Relaxed structures: Au2AgNiIn2

Biaxial strain was applied to Au2AgNiIn2 in the (010) plane. Positive strain is tensile. Indices refer to the conventional cell of the ordered crystal (C2). The atoms and the rest of the lattice relaxed, so that the only stress is the imposed one.

Au2AgNiIn2 (C2), relaxed in r2SCAN:
{"group": "C2", "cell": {"a": 8.992, "b": 5.321, "c": 5.323, "beta": 120.47}, "sites": [["Ag", "2a", 0, 0.0043, 0], ["Au", "4c", 0.2392, 0.3756, 0.4145], ["In", "4c", 0.1253, 0.5474, 0.8449], ["Ni", "2b", 0, 0.1497, 0.5]]}

Au2AgNiIn2 (C2), relaxed in HSE06:
{"group": "C2", "cell": {"a": 8.973, "b": 5.338, "c": 5.305, "beta": 119.5}, "sites": [["Ag", "2a", 0, 0.0073, 0], ["Au", "4c", 0.2403, 0.3761, 0.4158], ["In", "4c", 0.1246, 0.5438, 0.8425], ["Ni", "2b", 0, 0.1528, 0.5]]}

Au2AgNiIn2 (C2), +1% biaxial strain in the (010) plane, relaxed in r2SCAN:
{"group": "C2", "cell": {"a": 9.078, "b": 5.259, "c": 5.375, "beta": 120.43}, "sites": [["Ag", "2a", 0, 0.0034, 0], ["Au", "4c", 0.2369, 0.3779, 0.4109], ["In", "4c", 0.1249, 0.547, 0.8426], ["Ni", "2b", 0, 0.1469, 0.5]]}

Au2AgNiIn2 (C2), +1% biaxial strain in the (010) plane, relaxed in PBEsol:
{"group": "C2", "cell": {"a": 9.025, "b": 5.23, "c": 5.339, "beta": 121.2}, "sites": [["Ag", "2a", 0, 0.0082, 0], ["Au", "4c", 0.2365, 0.3739, 0.4178], ["In", "4c", 0.1255, 0.5514, 0.8466], ["Ni", "2b", 0, 0.1412, 0.5]]}

Au2AgNiIn2 (C2), +2% biaxial strain in the (010) plane, relaxed in r2SCAN:
{"group": "C2", "cell": {"a": 9.168, "b": 5.191, "c": 5.428, "beta": 120.43}, "sites": [["Ag", "2a", 0, 0.0015, 0], ["Au", "4c", 0.2328, 0.3815, 0.4043], ["In", "4c", 0.125, 0.5467, 0.8391], ["Ni", "2b", 0, 0.1422, 0.5]]}

Au2AgNiIn2 (C2), +2% biaxial strain in the (010) plane, relaxed in PBEsol:
{"group": "C2", "cell": {"a": 9.114, "b": 5.17, "c": 5.392, "beta": 121.2}, "sites": [["Ag", "2a", 0, 0.0062, 0], ["Au", "4c", 0.2331, 0.3774, 0.4124], ["In", "4c", 0.1254, 0.5508, 0.8434], ["Ni", "2b", 0, 0.1373, 0.5]]}

Au2AgNiIn2 (C2), +3% biaxial strain in the (010) plane, relaxed in r2SCAN (doubtful: two programs disagree under PBEsol):
{"group": "C2", "cell": {"a": 9.258, "b": 5.096, "c": 5.481, "beta": 120.43}, "sites": [["Ag", "2a", 0, 0.9972, 0], ["Au", "4c", 0.2256, 0.3883, 0.3924], ["In", "4c", 0.1257, 0.5464, 0.833], ["Ni", "2b", 0, 0.1334, 0.5]]}

Au2AgNiIn2 (C2), +3% biaxial strain in the (010) plane, relaxed in PBEsol (doubtful: two programs disagree under PBEsol):
{"group": "C2", "cell": {"a": 9.204, "b": 5.088, "c": 5.445, "beta": 121.2}, "sites": [["Ag", "2a", 0, 0.0019, 0], ["Au", "4c", 0.2268, 0.3837, 0.4022], ["In", "4c", 0.1262, 0.5503, 0.8381], ["Ni", "2b", 0, 0.13, 0.5]]}

Au2AgNiIn2 (C2), +3% biaxial strain in the (010) plane, relaxed in HSE06 (doubtful: it relaxed to a cell whose proportions differ from the given one's by over 8%):
{"group": "C2", "cell": {"a": 9.247, "b": 4.685, "c": 5.466, "beta": 119.53}, "sites": [["Ag", "2a", 0, 0.9725, 0], ["Au", "4c", 0.1895, 0.4603, 0.328], ["In", "4c", 0.1424, 0.5242, 0.7947], ["Ni", "2b", 0, 0.0584, 0.5]]}

Au2AgNiIn2 (C2), +3% biaxial strain in the (010) plane, other dimensions held, relaxed in r2SCAN:
{"group": "C2", "cell": {"a": 9.258, "b": 5.323, "c": 5.481, "beta": 120.43}, "sites": [["Ag", "2a", 0, 0.0067, 0], ["Au", "4c", 0.2386, 0.3785, 0.4114], ["In", "4c", 0.1245, 0.5434, 0.8413], ["Ni", "2b", 0, 0.1495, 0.5]]}

Au2AgNiIn2 (C2), +3% biaxial strain in the (010) plane, other dimensions held, relaxed in PBEsol:
{"group": "C2", "cell": {"a": 9.204, "b": 5.289, "c": 5.445, "beta": 121.2}, "sites": [["Ag", "2a", 0, 0.0126, 0], ["Au", "4c", 0.2386, 0.3741, 0.4202], ["In", "4c", 0.1247, 0.5479, 0.8456], ["Ni", "2b", 0, 0.1434, 0.5]]}
